Relaxed structures: La2Zr3Zn2

The outermost plane of La on both faces of a (11-20) film of La2Zr3Zn2 was replaced by Y, Ce or Lu. The film has 21 atoms in its cell. They relaxed, at the in-plane lattice that an earlier step gave it.

A (11-20) film of La2Zr3Zn2, about 8 Å thick (on the ordered crystal's own axes), relaxed in PBEsol:
21
Lattice="7.9603 0.0001 0 -3.2425 8.1803 0 0 0 18.0811" pbc="T T F"
La -0.42 7.599 6.192
Zn 0.687 1.848 6.421
La -1.568 4.178 6.48
Zr 2.151 5.293 6.587
Zn 4.552 6.669 6.736
Zr 3.401 2.751 6.826
Zr 5.821 0.709 7.139
La 0.189 0.35 9.041
Zr 3.4 0.995 9.041
Zn 5.601 2.734 9.041
La 0.845 3.506 9.041
Zr 3.908 4.944 9.041
Zn -1.316 6.092 9.041
Zr 1.461 6.717 9.041
Zr 5.821 0.709 10.942
Zr 3.401 2.751 11.255
Zn 4.552 6.669 11.345
Zr 2.151 5.293 11.494
La -1.568 4.178 11.601
Zn 0.687 1.848 11.66
La -0.42 7.599 11.889

A (11-20) film of La2Zr3Zn2, about 8 Å thick (on the ordered crystal's own axes), relaxed in r2SCAN:
21
Lattice="7.9603 0.0001 0 -3.2425 8.1803 0 0 0 18.0811" pbc="T T F"
La -0.431 7.622 6.099
Zn 0.651 1.864 6.396
La -1.608 4.147 6.36
Zr 2.175 5.29 6.494
Zr 3.377 2.737 6.741
Zn 4.551 6.656 6.727
Zr 5.809 0.712 6.994
La 0.192 0.338 9.041
Zr 3.462 1.031 9.041
Zn 5.678 2.717 9.041
La 0.88 3.57 9.041
Zr 3.911 4.908 9.041
Zn -1.312 6.07 9.041
Zr 1.476 6.747 9.041
Zr 5.809 0.712 11.087
Zr 3.377 2.737 11.34
Zn 4.551 6.656 11.354
Zr 2.175 5.29 11.587
Zn 0.651 1.864 11.685
La -1.608 4.147 11.721
La -0.431 7.622 11.982

A (11-20) film of La2Zr3Zn2, about 8 Å thick (on the ordered crystal's own axes), with Y for the outermost La, relaxed in PBEsol:
21
Lattice="7.9603 0.0001 0 -3.2425 8.1803 0 0 0 18.6984" pbc="T T F"
Zn 0.675 1.808 6.743
La -1.536 4.151 6.738
Y -0.493 7.608 6.778
Zr 2.102 5.351 6.885
Zr 3.393 2.799 7.048
Zn 4.558 6.607 7.058
Zr 5.767 0.716 7.358
La 0.189 0.293 9.349
Zr 3.48 1.173 9.349
Zn 5.736 2.754 9.349
La 0.917 3.517 9.349
Zr 3.906 4.884 9.349
Zn -1.313 5.967 9.349
Zr 1.488 6.767 9.349
Zr 5.767 0.716 11.34
Zn 4.558 6.607 11.641
Zr 3.393 2.799 11.651
Zr 2.102 5.351 11.814
Y -0.493 7.608 11.92
Zn 0.675 1.808 11.955
La -1.536 4.151 11.96

A (11-20) film of La2Zr3Zn2, about 8 Å thick (on the ordered crystal's own axes), with Y for the outermost La, relaxed in r2SCAN:
21
Lattice="7.9603 0.0001 0 -3.2425 8.1803 0 0 0 18.6984" pbc="T T F"
La -1.576 4.133 6.602
Zn 0.645 1.845 6.731
Y -0.515 7.62 6.737
Zr 2.11 5.349 6.79
Zr 3.376 2.795 6.956
Zn 4.552 6.569 7.064
Zr 5.764 0.697 7.226
La 0.204 0.284 9.349
Zr 3.57 1.226 9.349
Zn 5.84 2.766 9.349
La 0.96 3.588 9.349
Zr 3.905 4.85 9.349
Zn -1.336 5.92 9.349
Zr 1.483 6.786 9.349
Zr 5.764 0.697 11.472
Zn 4.552 6.569 11.634
Zr 3.376 2.795 11.742
Zr 2.11 5.349 11.908
Zn 0.645 1.845 11.968
Y -0.515 7.62 11.961
La -1.576 4.133 12.096

A (11-20) film of La2Zr3Zn2, about 8 Å thick (on the ordered crystal's own axes), with Lu for the outermost La, relaxed in PBEsol:
21
Lattice="7.9603 0.0001 0 -3.2425 8.1803 0 0 0 18.6984" pbc="T T F"
Zn 0.653 1.763 6.744
La -1.518 4.158 6.743
Zr 2.095 5.39 6.882
Lu -0.485 7.61 6.881
Zr 3.371 2.803 7.017
Zn 4.575 6.608 7.05
Zr 5.728 0.705 7.326
La 0.191 0.275 9.349
Zr 3.499 1.228 9.349
Zn 5.778 2.746 9.349
La 0.939 3.521 9.349
Zr 3.909 4.869 9.349
Zn -1.314 5.94 9.349
Zr 1.493 6.784 9.349
Zr 5.728 0.705 11.373
Zn 4.575 6.608 11.648
Zr 3.371 2.803 11.681
Zr 2.095 5.39 11.817
Lu -0.485 7.61 11.817
Zn 0.653 1.763 11.954
La -1.518 4.158 11.956

A (11-20) film of La2Zr3Zn2, about 8 Å thick (on the ordered crystal's own axes), with Lu for the outermost La, relaxed in r2SCAN:
21
Lattice="7.9603 0.0001 0 -3.2425 8.1803 0 0 0 18.6984" pbc="T T F"
La -1.541 4.15 6.62
Zn 0.628 1.778 6.73
Zr 2.102 5.395 6.801
Lu -0.5 7.62 6.849
Zr 3.352 2.798 6.928
Zn 4.575 6.582 7.042
Zr 5.721 0.697 7.209
La 0.194 0.259 9.349
Zr 3.568 1.269 9.349
Zn 5.862 2.757 9.349
La 0.972 3.569 9.349
Zr 3.908 4.839 9.349
Zn -1.326 5.901 9.349
Zr 1.484 6.801 9.349
Zr 5.721 0.697 11.489
Zn 4.575 6.582 11.657
Zr 3.352 2.798 11.77
Lu -0.5 7.62 11.849
Zr 2.102 5.395 11.898
Zn 0.628 1.778 11.968
La -1.541 4.15 12.079
